Monoclinic TaSi4C3Ge2 from first principles

This crystal was built from SnSi4C3Ge2 (Cm; itself made from SiC by substitution) by replacing Sn by Ta.

Our DFT code relaxed the cell in r2SCAN, with our DFT code's soft PAW datasets, plane waves to 500 eV, Gaussian smearing of 0.1 eV. A copy was also relaxed with the hybrid HSE06 (our DFT code).

Computing times, on virtual CPUs of a shared AMD EPYC server
Method | k-points | One run
r2SCAN (our DFT code) | 9×9×9 | 4 min on 1 CPU
HLE17 (VASP) | 9×9×9 | not given
r2SCAN+rVV10 (our DFT code) | 9×9×9 | 2.2 min on 1 CPU
HSE06 (our DFT code) | 9×9×9 | 86 s on 12 CPUs
HSE12 (our DFT code) | 9×9×9 | 1.7 min on 12 CPUs
One run is the wall time to compute the 10-atom cell from scratch, at fixed geometry with those k-points, plus any analysis of its bands, orbitals and charges, which differs between methods.

The cell's proportions changed by 35% as it relaxed. A machine-learned potential finds that this structure, once disturbed, distorts and gains at least 59 meV per atom. The formation energy's elemental references include diamond-cubic C. HSE06 tends to make a metal's bands too wide and its moments too large, so a GGA is often nearer to measurement. The density of states is a broadened average over interpolated bands, and can be 20% or more from the value at the Fermi level itself.

The crystal is monoclinic (Cm). Its primitive cell in JSON:
{"lattice_angstrom": [[0.0, -3.0637, 0.0], [-5.0459, 1.5318, -0.0841], [-1.4501, 1.5318, -9.2568]], "species": ["C", "C", "C", "Si", "Si", "Si", "Si", "Ge", "Ge", "Ta"], "fractional": [[0.9774, 0.0153, 0.9395], [0.1946, 0.6031, 0.7862], [0.4227, 0.1893, 0.6561], [0.2281, 0.8443, 0.6119], [0.4027, 0.3486, 0.4569], [0.7791, 0.6633, 0.8949], [0.0042, 0.2478, 0.7605], [0.6373, 0.8766, 0.398], [0.8164, 0.4811, 0.1516], [0.5374, 0.9805, 0.0944]]}

Formation energy (eV/atom): r2SCAN gives 0.255, HSE06 gives 0.279
Volume per atom (Å³): r2SCAN gives 14.27, HSE06 gives 14.14
Density of states at E_F (states/eV per atom): r2SCAN gives 0.31, HSE06 gives 0.24
Highest phonon at Γ (cm⁻¹): r2SCAN gives 874

It has no band gap in r2SCAN. It has none in HSE06 or HSE12 either. The tight-binding model GFN1-xTB disagrees on the density of states at E_F, giving 0.50 states/eV per atom.

At 0 K, r2SCAN finds no imaginary vibration at the zone centre, though the machine-learned potential PET-OMAD-S finds it unstable, with imaginary vibration at the zone centre (down to 160i cm⁻¹). In r2SCAN it is unstable against its elements.